Relaxed structures: CaAuZn2

The outermost plane of Ca on both faces of a (010) film of CaAuZn2 was replaced by Li, Mg or Sr. The film has 16 atoms in its cell. They relaxed, at the in-plane lattice that an earlier step gave it.

A (010) film of CaAuZn2, about 10 Å thick (on the ordered crystal's own axes), relaxed in PBEsol:
16
Lattice="6.7839 0 0 0 4.4912 0 0 0 21.2533" pbc="T T F"
Ca 1.696 0 6.531
Zn 3.832 2.246 7.073
Zn 6.344 2.246 7.073
Au 5.088 0 7.602
Au 1.696 2.246 8.47
Zn 0.4 0 9.389
Zn 2.991 0 9.389
Ca 5.088 2.246 9.862
Ca 1.696 2.246 11.391
Zn 3.792 0 11.864
Zn 6.383 0 11.864
Au 5.088 2.246 12.783
Au 1.696 0 13.651
Zn 0.44 2.246 14.18
Zn 2.952 2.246 14.18
Ca 5.088 0 14.722

A (010) film of CaAuZn2, about 10 Å thick (on the ordered crystal's own axes), with Li for the outermost Ca, relaxed in PBEsol:
16
Lattice="6.7839 0 0 0 4.4912 0 0 0 21.1917" pbc="T T F"
Li 1.696 0 6.812
Zn 3.798 2.246 7.058
Zn 6.377 2.246 7.058
Au 5.088 0 7.652
Au 1.696 2.246 8.442
Zn 0.407 0 9.307
Zn 2.985 0 9.307
Ca 5.088 2.246 9.822
Ca 1.696 2.246 11.369
Zn 3.799 0 11.885
Zn 6.377 0 11.885
Au 5.088 2.246 12.75
Au 1.696 0 13.54
Zn 0.406 2.246 14.134
Zn 2.986 2.246 14.134
Li 5.088 0 14.38

A (010) film of CaAuZn2, about 10 Å thick (on the ordered crystal's own axes), with Mg for the outermost Ca, relaxed in PBEsol:
16
Lattice="6.7839 0 0 0 4.4912 0 0 0 21.1917" pbc="T T F"
Mg 1.696 0 6.828
Zn 3.806 2.246 6.999
Zn 6.37 2.246 6.999
Au 5.088 0 7.596
Au 1.696 2.246 8.416
Zn 0.381 0 9.364
Zn 3.011 0 9.364
Ca 5.088 2.246 9.832
Ca 1.696 2.246 11.36
Zn 3.773 0 11.828
Zn 6.403 0 11.828
Au 5.088 2.246 12.776
Au 1.696 0 13.596
Zn 0.414 2.246 14.193
Zn 2.978 2.246 14.193
Mg 5.088 0 14.364

A (010) film of CaAuZn2, about 10 Å thick (on the ordered crystal's own axes), with Sr for the outermost Ca, relaxed in PBEsol:
16
Lattice="6.7839 0 0 0 4.4912 0 0 0 21.1917" pbc="T T F"
Sr 1.696 0 6.248
Zn 3.847 2.246 7.06
Zn 6.329 2.246 7.06
Au 5.088 0 7.572
Au 1.696 2.246 8.435
Zn 0.399 0 9.345
Zn 2.993 0 9.345
Ca 5.088 2.246 9.847
Ca 1.696 2.246 11.345
Zn 3.791 0 11.846
Zn 6.385 0 11.846
Au 5.088 2.246 12.756
Au 1.696 0 13.619
Zn 0.455 2.246 14.132
Zn 2.937 2.246 14.132
Sr 5.088 0 14.944
